Relaxed structures: La2AuZnSi2

In La2AuZnSi2, every Zn atom was replaced by Ag, Cd or Hg. Each began in the structure of La2AuZnSi2, and the atoms and the lattice relaxed within its symmetry.

La2AuAgSi2 (P-6m2), relaxed in PBEsol (VASP):
{"group": "P-6m2", "cell": {"a": 4.384, "c": 8.161}, "sites": [["Ag", "1f", "2/3", "1/3", 0.5], ["Au", "1c", "1/3", "2/3", 0], ["La", "2g", 0, 0, 0.2492], ["Si", "1d", "1/3", "2/3", 0.5], ["Si", "1e", "2/3", "1/3", 0]]}

La2AuCdSi2 (P-6m2), relaxed in PBEsol (VASP):
{"group": "P-6m2", "cell": {"a": 4.383, "c": 8.43}, "sites": [["Au", "1c", "1/3", "2/3", 0], ["Cd", "1f", "2/3", "1/3", 0.5], ["La", "2g", 0, 0, 0.2384], ["Si", "1d", "1/3", "2/3", 0.5], ["Si", "1e", "2/3", "1/3", 0]]}

La2AuHgSi2 (P-6m2), relaxed in PBEsol (VASP):
{"group": "P-6m2", "cell": {"a": 4.351, "c": 8.558}, "sites": [["Au", "1c", "1/3", "2/3", 0], ["Hg", "1f", "2/3", "1/3", 0.5], ["La", "2g", 0, 0, 0.2393], ["Si", "1d", "1/3", "2/3", 0.5], ["Si", "1e", "2/3", "1/3", 0]]}

La2AuCdSi2 (P-6m2), held on the lattice of La2AuZnSi2, relaxed in r2SCAN (VASP):
{"group": "P-6m2", "cell": {"a": 4.277, "c": 8.764}, "sites": [["Au", "1c", "1/3", "2/3", 0], ["Cd", "1f", "2/3", "1/3", 0.5], ["La", "2g", 0, 0, 0.2401], ["Si", "1d", "1/3", "2/3", 0.5], ["Si", "1e", "2/3", "1/3", 0]]}

La2AuCdSi2 (P-6m2), held on the lattice of La2AuZnSi2, relaxed in PBEsol (VASP):
{"group": "P-6m2", "cell": {"a": 4.252, "c": 8.565}, "sites": [["Au", "1c", "1/3", "2/3", 0], ["Cd", "1f", "2/3", "1/3", 0.5], ["La", "2g", 0, 0, 0.2407], ["Si", "1d", "1/3", "2/3", 0.5], ["Si", "1e", "2/3", "1/3", 0]]}
